Relaxed structures: HfW2MoN4

A uniaxial stress strained HfW2MoN4 along [0001]. Positive strain is tensile. The atoms and the rest of the lattice relaxed, so that the only stress is the imposed one.

HfW2MoN4 (P-6m2), relaxed in PBEsol (VASP):
{"group": "P-6m2", "cell": {"a": 2.873, "c": 11.55}, "sites": [["Hf", "1b", 0, 0, 0.5], ["Mo", "1a", 0, 0, 0], ["N", "2h", "1/3", "2/3", 0.1184], ["N", "2i", "2/3", "1/3", 0.3663], ["W", "2g", 0, 0, 0.2463]]}

HfW2MoN4 (P-6m2), +0.5% uniaxial strain along [0001], relaxed in PBEsol (VASP):
{"group": "P-6m2", "cell": {"a": 2.869, "c": 11.608}, "sites": [["Hf", "1b", 0, 0, 0.5], ["Mo", "1a", 0, 0, 0], ["N", "2h", "1/3", "2/3", 0.1181], ["N", "2i", "2/3", "1/3", 0.3661], ["W", "2g", 0, 0, 0.2464]]}

HfW2MoN4 (P-6m2), +1% uniaxial strain along [0001], relaxed in PBEsol (VASP):
{"group": "P-6m2", "cell": {"a": 2.865, "c": 11.666}, "sites": [["Hf", "1b", 0, 0, 0.5], ["Mo", "1a", 0, 0, 0], ["N", "2h", "1/3", "2/3", 0.1179], ["N", "2i", "2/3", "1/3", 0.366], ["W", "2g", 0, 0, 0.2465]]}

HfW2MoN4 (P-6m2), +1.5% uniaxial strain along [0001], relaxed in PBEsol (VASP):
{"group": "P-6m2", "cell": {"a": 2.862, "c": 11.724}, "sites": [["Hf", "1b", 0, 0, 0.5], ["Mo", "1a", 0, 0, 0], ["N", "2h", "1/3", "2/3", 0.1176], ["N", "2i", "2/3", "1/3", 0.3658], ["W", "2g", 0, 0, 0.2466]]}

HfW2MoN4 (P-6m2), +1.5% uniaxial strain along [0001], other dimensions held, relaxed in PBEsol (VASP):
{"group": "P-6m2", "cell": {"a": 2.873, "c": 11.724}, "sites": [["Hf", "1b", 0, 0, 0.5], ["Mo", "1a", 0, 0, 0], ["N", "2h", "1/3", "2/3", 0.1176], ["N", "2i", "2/3", "1/3", 0.3657], ["W", "2g", 0, 0, 0.2466]]}
